Relaxed structures: SnSi4

In SnSi4, every Sn atom was replaced by C or Pb. Each began in the structure of SnSi4, and the atoms and the lattice relaxed within its symmetry.

SnSi4 (Imm2), relaxed in r2SCAN (VASP):
{"group": "Imm2", "cell": {"a": 3.997, "b": 20.066, "c": 5.651}, "sites": [["Si", "2a", 0, 0, 0.2538], ["Si", "2b", 0, 0.5, 0.5158], ["Si", "4d", 0, 0.0914, 0.5177], ["Si", "4d", 0, 0.3088, 0.4716], ["Si", "4d", 0, 0.4078, 0.2515], ["Sn", "4d", 0, 0.1963, 0.2494]]}

SnSi4 (Imm2), relaxed in PBEsol (VASP):
{"group": "Imm2", "cell": {"a": 3.99, "b": 20.021, "c": 5.638}, "sites": [["Si", "2a", 0, 0, 0.7471], ["Si", "2b", 0, 0.5, 0.4834], ["Si", "4d", 0, 0.0912, 0.4821], ["Si", "4d", 0, 0.3089, 0.529], ["Si", "4d", 0, 0.4081, 0.7489], ["Sn", "4d", 0, 0.1962, 0.7497]]}

CSi4 (Imm2), relaxed in r2SCAN (VASP):
{"group": "Imm2", "cell": {"a": 3.485, "b": 18.137, "c": 4.931}, "sites": [["C", "4d", 0, 0.289, 0.7389], ["Si", "2a", 0, 0, 0.5403], ["Si", "2b", 0, 0.5, 0.7461], ["Si", "4d", 0, 0.113, 0.7453], ["Si", "4d", 0, 0.2144, 0.4561], ["Si", "4d", 0, 0.3811, 0.5415]]}

CSi4 (Imm2), relaxed in PBEsol (VASP):
{"group": "Imm2", "cell": {"a": 3.439, "b": 18.273, "c": 4.897}, "sites": [["C", "4d", 0, 0.2119, 0.7394], ["Si", "2a", 0, 0, 0.7408], ["Si", "2b", 0, 0.5, 0.5471], ["Si", "4d", 0, 0.1197, 0.5471], ["Si", "4d", 0, 0.2849, 0.4531], ["Si", "4d", 0, 0.3861, 0.7414]]}

PbSi4 (Imm2), relaxed in PBEsol (VASP):
{"group": "Imm2", "cell": {"a": 4.023, "b": 20.238, "c": 5.694}, "sites": [["Pb", "4d", 0, 0.3049, 0.7469], ["Si", "2a", 0, 0, 0.4788], ["Si", "2b", 0, 0.5, 0.7484], ["Si", "4d", 0, 0.0894, 0.7494], ["Si", "4d", 0, 0.1885, 0.538], ["Si", "4d", 0, 0.4119, 0.4771]]}

PbSi4 (Imm2), held on the lattice of SnSi4, relaxed in r2SCAN (VASP):
{"group": "Imm2", "cell": {"a": 4.0, "b": 20.065, "c": 5.648}, "sites": [["Pb", "4d", 0, 0.3047, 0.7475], ["Si", "2a", 0, 0, 0.4796], ["Si", "2b", 0, 0.5, 0.748], ["Si", "4d", 0, 0.0898, 0.7494], ["Si", "4d", 0, 0.1886, 0.5367], ["Si", "4d", 0, 0.4115, 0.4775]]}

PbSi4 (Imm2), held on the lattice of SnSi4, relaxed in PBEsol (VASP):
{"group": "Imm2", "cell": {"a": 3.994, "b": 20.018, "c": 5.631}, "sites": [["Pb", "4d", 0, 0.3049, 0.7462], ["Si", "2a", 0, 0, 0.478], ["Si", "2b", 0, 0.5, 0.7496], ["Si", "4d", 0, 0.0892, 0.7502], ["Si", "4d", 0, 0.1884, 0.538], ["Si", "4d", 0, 0.412, 0.4768]]}
